Relaxed structures: Cu2ZnGeS4

Biaxial strain was applied to Cu2ZnGeS4 in the (001) plane. Positive strain is tensile. The atoms and the rest of the lattice relaxed, so that the only stress is the imposed one.

Cu2ZnGeS4 (I-42m), -0.5% biaxial strain in the (001) plane, relaxed in HSE06 (our DFT code):
{"group": "I-42m", "cell": {"a": 5.281, "c": 10.794}, "sites": [["Cu", "4d", 0, 0.5, 0.25], ["Ge", "2b", 0, 0, 0.5], ["S", "8i", 0.2401, 0.2401, 0.6246], ["Zn", "2a", 0, 0, 0]]}

Cu2ZnGeS4 (I-42m), -0.5% biaxial strain in the (001) plane, relaxed in PBEsol (our DFT code):
{"group": "I-42m", "cell": {"a": 5.229, "c": 10.592}, "sites": [["Cu", "4d", 0, 0.5, 0.25], ["Ge", "2b", 0, 0, 0.5], ["S", "8i", 0.2442, 0.2442, 0.6286], ["Zn", "2a", 0, 0, 0]]}

Cu2ZnGeS4 (I-42m), -0.5% biaxial strain in the (001) plane, relaxed in r2SCAN (our DFT code):
{"group": "I-42m", "cell": {"a": 5.255, "c": 10.687}, "sites": [["Cu", "4d", 0, 0.5, 0.25], ["Ge", "2b", 0, 0, 0.5], ["S", "8i", 0.2424, 0.2424, 0.6268], ["Zn", "2a", 0, 0, 0]]}

Cu2ZnGeS4 (I-42m), -1% biaxial strain in the (001) plane, relaxed in HSE06 (our DFT code):
{"group": "I-42m", "cell": {"a": 5.254, "c": 10.857}, "sites": [["Cu", "4d", 0, 0.5, 0.25], ["Ge", "2b", 0, 0, 0.5], ["S", "8i", 0.2403, 0.2403, 0.6244], ["Zn", "2a", 0, 0, 0]]}

Cu2ZnGeS4 (I-42m), -1% biaxial strain in the (001) plane, relaxed in PBEsol (our DFT code):
{"group": "I-42m", "cell": {"a": 5.203, "c": 10.657}, "sites": [["Cu", "4d", 0, 0.5, 0.25], ["Ge", "2b", 0, 0, 0.5], ["S", "8i", 0.2444, 0.2444, 0.6285], ["Zn", "2a", 0, 0, 0]]}

Cu2ZnGeS4 (I-42m), -1% biaxial strain in the (001) plane, relaxed in r2SCAN (our DFT code):
{"group": "I-42m", "cell": {"a": 5.228, "c": 10.751}, "sites": [["Cu", "4d", 0, 0.5, 0.25], ["Ge", "2b", 0, 0, 0.5], ["S", "8i", 0.2426, 0.2426, 0.6267], ["Zn", "2a", 0, 0, 0]]}

Cu2ZnGeS4 (I-42m), -1.5% biaxial strain in the (001) plane, relaxed in HSE06 (our DFT code):
{"group": "I-42m", "cell": {"a": 5.228, "c": 10.92}, "sites": [["Cu", "4d", 0, 0.5, 0.25], ["Ge", "2b", 0, 0, 0.5], ["S", "8i", 0.2405, 0.2405, 0.6243], ["Zn", "2a", 0, 0, 0]]}

Cu2ZnGeS4 (I-42m), -1.5% biaxial strain in the (001) plane, relaxed in PBEsol (our DFT code):
{"group": "I-42m", "cell": {"a": 5.177, "c": 10.721}, "sites": [["Cu", "4d", 0, 0.5, 0.25], ["Ge", "2b", 0, 0, 0.5], ["S", "8i", 0.2446, 0.2446, 0.6283], ["Zn", "2a", 0, 0, 0]]}

Cu2ZnGeS4 (I-42m), -1.5% biaxial strain in the (001) plane, relaxed in r2SCAN (our DFT code):
{"group": "I-42m", "cell": {"a": 5.202, "c": 10.814}, "sites": [["Cu", "4d", 0, 0.5, 0.25], ["Ge", "2b", 0, 0, 0.5], ["S", "8i", 0.2428, 0.2428, 0.6265], ["Zn", "2a", 0, 0, 0]]}

Cu2ZnGeS4 (I-42m), -1.5% biaxial strain in the (001) plane, relaxed in LDA (CP2K):
{"group": "I-42m", "cell": {"a": 5.126, "c": 10.636}, "sites": [["Cu", "4d", 0, 0.5, 0.25], ["Ge", "2b", 0, 0, 0.5], ["S", "8i", 0.2439, 0.2439, 0.6279], ["Zn", "2a", 0, 0, 0]]}

Cu2ZnGeS4 (I-42m), -1.5% biaxial strain in the (001) plane, other dimensions held, relaxed in HSE06 (our DFT code):
{"group": "I-42m", "cell": {"a": 5.228, "c": 10.733}, "sites": [["Cu", "4d", 0, 0.5, 0.25], ["Ge", "2b", 0, 0, 0.5], ["S", "8i", 0.2408, 0.2408, 0.6249], ["Zn", "2a", 0, 0, 0]]}

Cu2ZnGeS4 (I-42m), -1.5% biaxial strain in the (001) plane, other dimensions held, relaxed in PBEsol (our DFT code):
{"group": "I-42m", "cell": {"a": 5.177, "c": 10.527}, "sites": [["Cu", "4d", 0, 0.5, 0.25], ["Ge", "2b", 0, 0, 0.5], ["S", "8i", 0.2447, 0.2447, 0.6287], ["Zn", "2a", 0, 0, 0]]}

Cu2ZnGeS4 (I-42m), -1.5% biaxial strain in the (001) plane, other dimensions held, relaxed in r2SCAN (our DFT code):
{"group": "I-42m", "cell": {"a": 5.202, "c": 10.625}, "sites": [["Cu", "4d", 0, 0.5, 0.25], ["Ge", "2b", 0, 0, 0.5], ["S", "8i", 0.2429, 0.2429, 0.627], ["Zn", "2a", 0, 0, 0]]}
